Magnetic moments of GdCo3Ga9 (R32)

The starting structure is that of GdNi3Al9 (R32), with Al replaced by Ga, and Ni replaced by Co.

Method
VASP relaxed the atoms and the lattice in PBE+U, with PBE PAW potentials (Co, Ga_d, Gd), a 520 eV cutoff, Gaussian smearing of 0.1 eV, U = 6 eV on Gd f and 5×5×5 k-points along the computed cell's own vectors. The spins are collinear and spin–orbit coupling is left out, so no moment has an orbital part. An atom's moment is the part within a sphere round it, so the atoms' moments needn't add up to the cell's. In a test, a search of spin orders like the one below ended with antiparallel spins for three in four known antiferromagnets, and with parallel ones for seven in eight ferromagnets.

Computing times, on virtual CPUs of a shared server
Method | k-points | Work | Runs | Total CPU time
PBE+U (VASP) | 5×5×5 | 1 cell of 26 atoms, relaxed | 6 | 34 h
A total includes any relaxation, mostly from another method's geometry, and further runs for band edges, spin states, other properties or references, whose cells and meshes can differ.

The PBE+U formation energy is against the pure elements, each relaxed by the same method, and has no fitted corrections. In a test on known compounds, such values lay typically 0.05 eV per atom from measured enthalpies, and over 0.18 in one case of ten. It doesn't show whether the crystal is stable against other compounds.

Structure
The crystal is trigonal (R32). Its 26-atom cell in POSCAR format:
GdCo3Ga9
1.0
-7.2529 0 0
3.6265 -6.2812 0
3.6265 2.0937 9.3064
Co Ga Gd
6 18 2
Direct
0.508 0.5818 0.7467
0.8204 0.2386 0.7467
0.492 0.0738 0.2533
0.1796 0.4182 0.2533
0.8352 0.7614 0.2533
0.1648 0.9262 0.7467
0.1027 0.0514 0.1541
0.7909 0.2909 0.5
0.3301 0 0
0.1864 0.7555 0.2935
0.8625 0.1071 0.2935
0.7696 0.3848 0.1544
0.6699 0.6699 0
0.2304 0.6152 0.8456
0.462 0.8929 0.7065
0.1375 0.2445 0.7065
0 0.7091 0.5
0.538 0.431 0.2935
0.8973 0.9486 0.8459
0.2091 0.5 0.5
0 0.3301 0
0.4331 0.7165 0.1496
0.5669 0.2835 0.8504
0.8136 0.569 0.7065
0.3341 0.1671 0.5012
0.6659 0.8329 0.4988

Spin moments in μB, in the same order of atoms:
PBE+U: 0.00 0.00 0.00 0.00 0.00 0.00 0.00 0.00 0.00 0.00 0.00 0.00 0.00 0.00 0.00 0.00 0.00 0.00 0.00 0.00 0.00 0.00 0.00 0.00 6.93 −6.93

Results
Net spin moment of the 26-atom cell: PBE+U gives 0.00 μB
Formation energy: PBE+U gives −0.362 eV/atom
Volume: PBE+U gives 16.31 Å³ per atom

In PBE+U the state given has antiparallel spins that cancel, and no gap or one of under 0.1 eV. Its spins started with sizes of 7 μB on Gd. The crystal was first relaxed from a start with the spin of Gd opposed to those of the 3d metals, and two other patterns of signs were then tried at that geometry. The lower lay 1 meV per atom of Gd below the first state, so it was relaxed in its turn and is the one given. The first had parallel spins, with a net moment of 14.68 μB for this cell. So small a difference leaves the true order open. The relaxation kept the symmetry of the atoms and their starting spins. Any distortions of under 0.02 Å were then averaged out.